Relaxed structures: SrPSe3

Films of SrPSe3 were cut with (100) or (110) faces. Each has the bulk's composition, and bare surfaces. The in-plane lattice was held at the bulk's, and all atoms relaxed.

SrPSe3 (P21/c), relaxed in PBEsol:
{"group": "P2_1/c", "cell": {"a": 6.958, "b": 7.699, "c": 11.755, "beta": 124.52}, "sites": [["P", "4e", 0.1216, 0.1082, 0.5642], ["Se", "4e", 0.1163, 0.6943, 0.4478], ["Se", "4e", 0.2794, 0.2058, 0.4583], ["Se", "4e", 0.3691, 0.5012, 0.2697], ["Sr", "4e", 0.2161, 0.6065, 0.7519]]}

The (100) surface of SrPSe3 (P21/c), 11.5 Å film, relaxed in PBEsol:
40
Lattice="11.7547 0 0 0 7.6996 0 0 0 22.9642" pbc="T T F"
Se 5.719 3.854 6.745
Se 11.597 7.695 6.745
Se 3.351 1.485 6.985
Se 9.228 2.365 6.985
P 1.485 0.794 7.908
P 7.362 3.056 7.908
Sr 11.273 4.677 7.874
Se 2.74 5.289 7.908
Se 8.617 6.261 7.908
Sr 5.396 6.873 7.874
P 7.924 4.697 9.306
P 2.046 6.853 9.306
Se 6.707 1.535 9.364
Se 0.829 2.315 9.364
Sr 9.855 0.842 9.703
Sr 3.977 3.008 9.703
Se 6.156 5.38 10.421
Se 0.278 6.17 10.421
Se 9.487 3.908 10.625
Se 3.61 7.642 10.625
Se 8.07 0.058 12.339
Se 2.193 3.792 12.339
Se 11.401 1.53 12.543
Se 5.524 2.32 12.543
Sr 7.702 4.692 13.261
Sr 1.825 6.858 13.261
Se 10.85 5.384 13.6
Se 4.973 6.165 13.6
P 9.633 0.847 13.658
P 3.756 3.003 13.658
Sr 6.284 0.827 15.091
Se 3.063 1.439 15.056
Se 8.94 2.411 15.056
Sr 0.406 3.023 15.091
P 4.317 4.644 15.056
P 10.194 6.906 15.056
Se 2.451 5.335 15.979
Se 8.329 6.214 15.979
Se 0.083 0.004 16.22
Se 5.96 3.845 16.22

The (110) surface of SrPSe3 (P21/c), 9.2 Å film, relaxed in PBEsol:
40
Lattice="11.7547 -0.0002 0 -3.9435 9.5992 0 0 0 21.4783" pbc="T T F"
Se 10.633 1.59 6.388
Se 5.14 2.378 6.69
Se 2.042 4.382 6.925
P 5.684 0.282 7.16
Sr 8.155 3.013 7.573
Se 0.203 8.478 7.74
Se -1.511 5.277 8.06
Sr 5.874 8.859 8.183
P -0.134 2.032 8.325
P 0.413 4.212 8.288
Se 4.458 5.973 8.393
Se 7.183 0.439 8.834
Se 1.542 0.691 8.771
Se 7.957 7.098 9.321
Sr 3.631 2.968 9.482
P 6.208 5.856 9.734
Se 10.158 1.884 10.021
Se 6.75 3.763 10.158
Sr 2.002 7.493 10.256
Se 1.038 4.488 10.398
Se -1.038 7.866 11.08
Sr 9.752 4.861 11.222
Se 5.004 8.591 11.32
Se 5.54 0.87 11.457
P 5.546 6.497 11.744
Sr -3.631 9.385 11.997
Se 3.797 5.255 12.157
Se 8.515 2.316 12.644
Se 2.402 2.063 12.708
Se 7.296 6.38 13.086
P 4.078 0.722 13.154
P -0.413 8.142 13.19
Sr 5.88 3.495 13.296
Se 1.511 7.077 13.418
Se -0.203 3.876 13.738
Sr 3.6 9.341 13.905
P 10.014 2.472 14.319
Se -2.043 7.971 14.553
Se 10.558 0.376 14.789
Se 5.065 1.164 15.09
